Relaxed structures: ScHf2Ga9

One point defect at a time was put into ScHf2Ga9: Sc vacancy; Ga-on-Sc antisite; Sc interstitial. The perfect cell has 48 atoms. Its lattice was held, and the atoms relaxed.

ScHf2Ga9 (P4/mmm), relaxed in r2SCAN:
{"group": "P4/mmm", "cell": {"a": 4.073, "c": 12.149}, "sites": [["Ga", "1c", 0.5, 0.5, 0], ["Ga", "2e", 0, 0.5, 0.5], ["Ga", "2h", 0.5, 0.5, 0.3323], ["Ga", "4i", 0, 0.5, 0.1659], ["Hf", "2g", 0, 0, 0.3342], ["Sc", "1a", 0, 0, 0]]}

ScHf2Ga9 (P4/mmm), relaxed in PBEsol:
{"group": "P4/mmm", "cell": {"a": 4.051, "c": 12.083}, "sites": [["Ga", "1c", 0.5, 0.5, 0], ["Ga", "2e", 0, 0.5, 0.5], ["Ga", "2h", 0.5, 0.5, 0.3322], ["Ga", "4i", 0, 0.5, 0.1655], ["Hf", "2g", 0, 0, 0.3338], ["Sc", "1a", 0, 0, 0]]}

ScHf2Ga9 (P4/mmm), relaxed in r2SCAN+D3(BJ)-ATM:
{"group": "P4/mmm", "cell": {"a": 4.056, "c": 12.101}, "sites": [["Ga", "1c", 0.5, 0.5, 0], ["Ga", "2e", 0, 0.5, 0.5], ["Ga", "2h", 0.5, 0.5, 0.3323], ["Ga", "4i", 0, 0.5, 0.1657], ["Hf", "2g", 0, 0, 0.334], ["Sc", "1a", 0, 0, 0]]}

A neutral Sc vacancy in ScHf2Ga9 (P4/mmm), 48-atom cell, relaxed in r2SCAN:
{"group": "I4/mmm", "cell": {"a": 8.147, "c": 24.298}, "sites": [["Ga", "8h", 0.2405, 0.2405, 0], ["Ga", "16m", 0.2492, 0.2492, 0.1653], ["Ga", "16n", 0, 0.2393, 0.0793], ["Ga", "16n", 0, 0.2504, 0.2501], ["Ga", "16n", 0, 0.2518, 0.4178], ["Hf", "4e", 0, 0, 0.1675], ["Hf", "4e", 0, 0, 0.3334], ["Hf", "8g", 0, 0.5, 0.1667], ["Sc", "2b", 0, 0, 0.5], ["Sc", "4c", 0, 0.5, 0]]}

A neutral Sc vacancy in ScHf2Ga9 (P4/mmm), 48-atom cell, relaxed in PBEsol:
{"group": "I4/mmm", "cell": {"a": 8.103, "c": 24.166}, "sites": [["Ga", "8h", 0.2415, 0.2415, 0], ["Ga", "16m", 0.2492, 0.2492, 0.1652], ["Ga", "16n", 0, 0.24, 0.0793], ["Ga", "16n", 0, 0.2503, 0.2501], ["Ga", "16n", 0, 0.2518, 0.418], ["Hf", "4e", 0, 0, 0.1673], ["Hf", "4e", 0, 0, 0.3335], ["Hf", "8g", 0, 0.5, 0.1666], ["Sc", "2b", 0, 0, 0.5], ["Sc", "4c", 0, 0.5, 0]]}

A neutral Sc vacancy in ScHf2Ga9 (P4/mmm), 48-atom cell, relaxed in r2SCAN+D3(BJ)-ATM:
{"group": "I4/mmm", "cell": {"a": 8.112, "c": 24.202}, "sites": [["Ga", "8h", 0.2405, 0.2405, 0], ["Ga", "16m", 0.2492, 0.2492, 0.1653], ["Ga", "16n", 0, 0.2392, 0.0792], ["Ga", "16n", 0, 0.2504, 0.2502], ["Ga", "16n", 0, 0.2518, 0.418], ["Hf", "4e", 0, 0, 0.1675], ["Hf", "4e", 0, 0, 0.3336], ["Hf", "8g", 0, 0.5, 0.1665], ["Sc", "2b", 0, 0, 0.5], ["Sc", "4c", 0, 0.5, 0]]}

A neutral Ga-on-Sc antisite in ScHf2Ga9 (P4/mmm), 48-atom cell, relaxed in r2SCAN:
{"group": "I4/mmm", "cell": {"a": 8.147, "c": 24.298}, "sites": [["Ga", "2a", 0, 0, 0], ["Ga", "8h", 0.2467, 0.2467, 0], ["Ga", "16m", 0.2498, 0.2498, 0.1661], ["Ga", "16n", 0, 0.2458, 0.0821], ["Ga", "16n", 0, 0.2501, 0.2502], ["Ga", "16n", 0, 0.2509, 0.417], ["Hf", "4e", 0, 0, 0.1685], ["Hf", "4e", 0, 0, 0.3329], ["Hf", "8g", 0, 0.5, 0.1678], ["Sc", "2b", 0, 0, 0.5], ["Sc", "4c", 0, 0.5, 0]]}

A neutral Ga-on-Sc antisite in ScHf2Ga9 (P4/mmm), 48-atom cell, relaxed in PBEsol:
{"group": "I4/mmm", "cell": {"a": 8.103, "c": 24.166}, "sites": [["Ga", "2a", 0, 0, 0], ["Ga", "8h", 0.2477, 0.2477, 0], ["Ga", "16m", 0.2498, 0.2498, 0.1661], ["Ga", "16n", 0, 0.2468, 0.0822], ["Ga", "16n", 0, 0.25, 0.2502], ["Ga", "16n", 0, 0.2509, 0.4171], ["Hf", "4e", 0, 0, 0.1681], ["Hf", "4e", 0, 0, 0.3331], ["Hf", "8g", 0, 0.5, 0.1677], ["Sc", "2b", 0, 0, 0.5], ["Sc", "4c", 0, 0.5, 0]]}

A neutral Ga-on-Sc antisite in ScHf2Ga9 (P4/mmm), 48-atom cell, relaxed in r2SCAN+D3(BJ)-ATM:
{"group": "I4/mmm", "cell": {"a": 8.112, "c": 24.202}, "sites": [["Ga", "2a", 0, 0, 0], ["Ga", "8h", 0.2468, 0.2468, 0], ["Ga", "16m", 0.2498, 0.2498, 0.1661], ["Ga", "16n", 0, 0.2458, 0.082], ["Ga", "16n", 0, 0.2502, 0.2502], ["Ga", "16n", 0, 0.2509, 0.4171], ["Hf", "4e", 0, 0, 0.1685], ["Hf", "4e", 0, 0, 0.333], ["Hf", "8g", 0, 0.5, 0.1676], ["Sc", "2b", 0, 0, 0.5], ["Sc", "4c", 0, 0.5, 0]]}

A neutral Sc interstitial in ScHf2Ga9 (P4/mmm), 48-atom cell, relaxed in r2SCAN:
{"group": "I4mm", "cell": {"a": 8.147, "c": 24.298}, "sites": [["Ga", "2a", 0, 0, 0.0841], ["Ga", "2a", 0, 0, 0.2318], ["Ga", "2a", 0, 0, 0.4405], ["Ga", "2a", 0, 0, 0.5861], ["Ga", "2a", 0, 0, 0.7519], ["Ga", "2a", 0, 0, 0.9197], ["Ga", "4b", 0, 0.5, 0.0862], ["Ga", "4b", 0, 0.5, 0.2446], ["Ga", "4b", 0, 0.5, 0.4244], ["Ga", "8d", 0, 0.2356, 0.8362], ["Ga", "8d", 0, 0.2483, 0.6701], ["Ga", "8d", 0, 0.2499, 0.0006], ["Ga", "8d", 0, 0.2543, 0.1662], ["Ga", "8d", 0, 0.2568, 0.505], ["Ga", "8d", 0, 0.3172, 0.3349], ["Hf", "8c", 0.2409, 0.2409, 0.4184], ["Hf", "8c", 0.2498, 0.2498, 0.0847], ["Sc", "2a", 0, 0, 0.3367], ["Sc", "8c", 0.2431, 0.2431, 0.253]]}

A neutral Sc interstitial in ScHf2Ga9 (P4/mmm), 48-atom cell, relaxed in PBEsol:
{"group": "I4mm", "cell": {"a": 8.103, "c": 24.166}, "sites": [["Ga", "2a", 0, 0, 0.0846], ["Ga", "2a", 0, 0, 0.2326], ["Ga", "2a", 0, 0, 0.4407], ["Ga", "2a", 0, 0, 0.5857], ["Ga", "2a", 0, 0, 0.7516], ["Ga", "2a", 0, 0, 0.9197], ["Ga", "4b", 0, 0.5, 0.0863], ["Ga", "4b", 0, 0.5, 0.2447], ["Ga", "4b", 0, 0.5, 0.4243], ["Ga", "8d", 0, 0.2357, 0.8359], ["Ga", "8d", 0, 0.2478, 0.67], ["Ga", "8d", 0, 0.2492, 0.0008], ["Ga", "8d", 0, 0.2547, 0.1665], ["Ga", "8d", 0, 0.2577, 0.505], ["Ga", "8d", 0, 0.3152, 0.3346], ["Hf", "8c", 0.241, 0.241, 0.4182], ["Hf", "8c", 0.2497, 0.2497, 0.0849], ["Sc", "2a", 0, 0, 0.3372], ["Sc", "8c", 0.2432, 0.2432, 0.253]]}

A neutral Sc interstitial in ScHf2Ga9 (P4/mmm), 48-atom cell, relaxed in r2SCAN+D3(BJ)-ATM:
{"group": "I4mm", "cell": {"a": 8.112, "c": 24.202}, "sites": [["Ga", "2a", 0, 0, 0.0842], ["Ga", "2a", 0, 0, 0.2319], ["Ga", "2a", 0, 0, 0.4405], ["Ga", "2a", 0, 0, 0.5861], ["Ga", "2a", 0, 0, 0.7518], ["Ga", "2a", 0, 0, 0.9197], ["Ga", "4b", 0, 0.5, 0.0862], ["Ga", "4b", 0, 0.5, 0.2445], ["Ga", "4b", 0, 0.5, 0.4244], ["Ga", "8d", 0, 0.2354, 0.836], ["Ga", "8d", 0, 0.2481, 0.6702], ["Ga", "8d", 0, 0.2497, 0.0007], ["Ga", "8d", 0, 0.2544, 0.1663], ["Ga", "8d", 0, 0.257, 0.505], ["Ga", "8d", 0, 0.3172, 0.3348], ["Hf", "8c", 0.2411, 0.2411, 0.4182], ["Hf", "8c", 0.2498, 0.2498, 0.0848], ["Sc", "2a", 0, 0, 0.3368], ["Sc", "8c", 0.2431, 0.2431, 0.253]]}
